Magnetic moments of K2Fe12P7 (P-6)

The starting structure is that of K2Ni12As7 (P-6), with Ni replaced by Fe, and As replaced by P.

VASP relaxed the atoms and the lattice in PBE, with PBE PAW potentials (P, K_sv, Fe_pv), a 520 eV cutoff, Gaussian smearing of 0.1 eV and 4×4×7 k-points along the computed cell's own vectors. The spins are collinear and spin–orbit coupling is left out, so no moment has an orbital part. An atom's moment is the part within a sphere round it, so the atoms' moments needn't add up to the cell's. In a test, such moments on V to Ni lay typically 0.2 to 0.4 μB from measured ordered moments. In a test, a search of spin orders like the one below ended with antiparallel spins for three in four known antiferromagnets, and with parallel ones for seven in eight ferromagnets.

Computing times, on virtual CPUs of a shared server
Method | k-points | Work | Runs | Total CPU time
PBE (VASP) | 4×4×7 | 1 cell of 21 atoms, relaxed | 6 | 8.7 h
A total includes any relaxation, mostly from another method's geometry, and further runs for band edges, spin states, other properties or references, whose cells and meshes can differ.

The PBE formation energy is against the pure elements, each relaxed by the same method, and has no fitted corrections. In a test on known compounds, such values lay typically 0.05 eV per atom from measured enthalpies, and over 0.18 in one case of ten. It doesn't show whether the crystal is stable against other compounds.

The crystal is hexagonal, P-6 (No. 174), with a = 9.175 Å, c = 3.617 Å. These and the sites are of the conventional cell, and the computed one has 21 atoms.

Element | Site | Position | Spin moment in PBE (μB)
P | 1a | 0, 0, 0 | −0.02
P | 3j | 0.3961, 0.1112, 0 | −0.06
P | 3k | 0.2847, 0.3909, 1/2 | −0.05
K | 1f | 2/3, 1/3, 1/2 | 0.00
K | 1c | 1/3, 2/3, 0 | −0.01
Fe | 3k | 0.0437, 0.4293, 1/2 | 1.40
Fe | 3k | 0.2216, 0.1213, 1/2 | 1.31
Fe | 3j | 0.1192, 0.2678, 0 | −0.05
Fe | 3j | 0.6178, 0.0483, 0 | 1.14

Property | Method and value
Net spin moment of the 21-atom cell | PBE gives 10.79 μB
Formation energy | PBE gives −0.308 eV/atom
Volume | PBE gives 12.56 Å³ per atom

In PBE the state given has parallel spins, and no gap or one of under 0.1 eV. Its spins started with sizes of 3 μB on Fe. The crystal was first relaxed from a start with parallel spins, and two other patterns of signs were then tried at that geometry. The first state is the one given. The nearest other had antiparallel spins that don't cancel, with a net moment of 6.15 μB for this cell, and lay within 1 meV per atom of Fe of it, above or below. So small a difference leaves the true order open. The relaxation kept the symmetry of the atoms and their starting spins. Any distortions of under 0.02 Å were then averaged out.